Crystal record: Cd2MnTe3 (P63mc)

This crystal was derived from Cd2ZnS3 (P63mc; itself made from CdS by substitution) by replacing Zn by Mn, then replacing S by Te.

We optimised the atoms and lattice with plane-wave r2SCAN in our DFT code, keeping the symmetry. For comparison we relaxed it with the hybrid HSE06 (our DFT code).

Computing times, on virtual CPUs of a shared AMD EPYC server
Method | k-points | One run
r2SCAN (our DFT code) | 7×7×1 | 90 s on 2 CPUs
r2SCAN (our DFT code, second run) | 7×7×1 | 42 s on 2 CPUs
HSE06 (our DFT code) | 7×7×1 | 97 s on 8 CPUs
HISS (our DFT code) | 7×7×1 | 95 s on 8 CPUs
PBEsol+DMFT (w2dynamics) | 8×8×2 | not given
One run is the wall time to compute the 12-atom cell from scratch, at fixed geometry with those k-points, plus any analysis of its bands, orbitals and charges, which differs between methods. DMFT's k-points and times are for primitive cells, which can have fewer atoms, and one run covers its bands and all the iterations of its loop.

Spin-orbit coupling is left out of the properties listed below, though the crystal holds Te. The formation energy's elemental references include antiferromagnetic fcc Mn. Bulk Cd2MnTe3 was computed with parallel spins. At its relaxed geometry under PBEsol, the lower of two antiparallel starts ends about 95 meV per magnetic atom lower, so the moment, gap and stability given are not the ground state's.

The crystal is hexagonal (P63mc). Its primitive cell in extended XYZ format, in Å:
12
Lattice="0 -3.9764 2.2958 0 3.9764 2.2958 -22.4837 0 0" pbc="T T T"
Te -6.475 -1.325 2.296
Te -2.905 1.325 2.296
Te -14.146 -1.325 2.296
Te -10.314 1.325 2.296
Te -21.556 -1.325 2.296
Te -17.717 1.325 2.296
Mn -3.727 -1.325 2.296
Mn -14.969 1.325 2.296
Cd -0.061 1.325 2.296
Cd -11.303 -1.325 2.296
Cd -7.477 1.325 2.296
Cd -18.719 -1.325 2.296

Band gap (eV): r2SCAN gives 1.09, HSE06 gives 1.57
Formation energy (eV/atom): r2SCAN gives −0.563, HSE06 gives −0.637
Spin moment per atom (μB): r2SCAN gives 0.83, HSE06 gives 0.83
Volume per atom (Å³): r2SCAN gives 34.21, HSE06 gives 34.52

SOGGA in the program VASP disagrees on the formation energy, giving −0.156 eV/atom. PBEsol+SOC in the program VASP disagrees on the band gap, giving 0.17 eV. Dynamical mean-field theory (PBEsol+DMFT in w2dynamics; U = 6.8 eV and J = 0.76 eV on Mn d; a static U of 2 eV on Te p) describes the paramagnet at 600 K. Such results depend on U and J, and a gap is typically 0.6 eV off. The paramagnet is an insulator, whose gap is set by a wide band with few states. It has a gap of about 1.2 eV and unscreened d moments of up to 4.8 μB.

A sample of this composition has been made, with a cell that fits F-43m (Soares, 2023).

At 0 K, r2SCAN finds no imaginary vibration at the zone centre.